Zn4C (Pm-3m)

This crystal was modelled from Mn4N (Pm-3m) by replacing Mn by Zn, then replacing N by C.

VASP relaxed the cell in PBEsol, with PBE PAW potentials (C, Zn), a 520 eV cutoff, Gaussian smearing of 0.1 eV. A copy was also relaxed with the machine-learned potential PET-OMAD-S and vdW-DF2 (VASP).

Computing times, on virtual CPUs of a shared Intel Xeon server
Method | k-points | One run
PBEsol (VASP) | 10×10×10 | 52 s on 1 CPU
vdW-DF2 (VASP) | 10×10×10 | 65 s on 1 CPU
r2SCAN (VASP) | 10×10×10 | 2 min on 2 CPUs
HSE06 (VASP) | 8×8×8 | 10 min on 12 CPUs
RPA@r2SCAN (VASP) | n/a | 96 min on 16 CPUs
PET-OMAD-S | n/a | under 1 s on 1 CPU
One run is the wall time to compute the 5-atom cell from scratch, at fixed geometry with those k-points, plus any analysis of its bands, orbitals and charges, which differs between methods. HSE06 (VASP) takes its exact exchange from every second k-point along each axis. The RPA's time for a cell covers about twenty starts of its program, on the primitive cell and several k-meshes, which count as one run.

A machine-learned potential finds that this structure, once disturbed, distorts and gains at least 116 meV per atom. The formation energy's elemental references include diamond-cubic C. vdW-DF2 is the second nonlocal van der Waals functional, made for molecules. The density of states is a broadened average over interpolated bands, and can be 20% or more from the value at the Fermi level itself.

The crystal is cubic (Pm-3m). Its primitive cell in extended XYZ format, in Å:
5
Lattice="4.1141 0 0 0 4.1141 0 0 0 4.1141" pbc="T T T"
C 2.057 2.057 2.057
Zn 0 0 0
Zn 0 2.057 2.057
Zn 2.057 0 2.057
Zn 2.057 2.057 0

Property | Method and value
Formation energy (eV/atom) | PBEsol gives 0.620, PET-OMAD-S gives 0.608
Volume per atom (Å³) | PBEsol gives 13.93, PET-OMAD-S gives 13.74, vdW-DF2 gives 16.90
Bulk modulus (GPa) | PBEsol gives 94, PET-OMAD-S gives 95
Density of states at E_F (states/eV per atom) | PBEsol gives 0.32, vdW-DF2 gives 0.40
Shear modulus (GPa) | PBEsol gives 10, PET-OMAD-S gives 9

It has no band gap in PBEsol. It has none in HSE06 either. Local-orbital vdW-DF-cx in the program SIESTA disagrees on the shear modulus, giving 27 GPa.

At 0 K, vdW-DF2 finds it unstable against strain. In PBEsol it is unstable against its elements. The RPA's numerical error is about 5 meV per atom in a crystal with a clear gap and 15 in one without, or at times three times that, so it doesn't resolve smaller differences. In RPA@r2SCAN (VASP), at the PBEsol geometry and so with some strain energy, this crystal's formation energy from the elements is 0.575 eV/atom.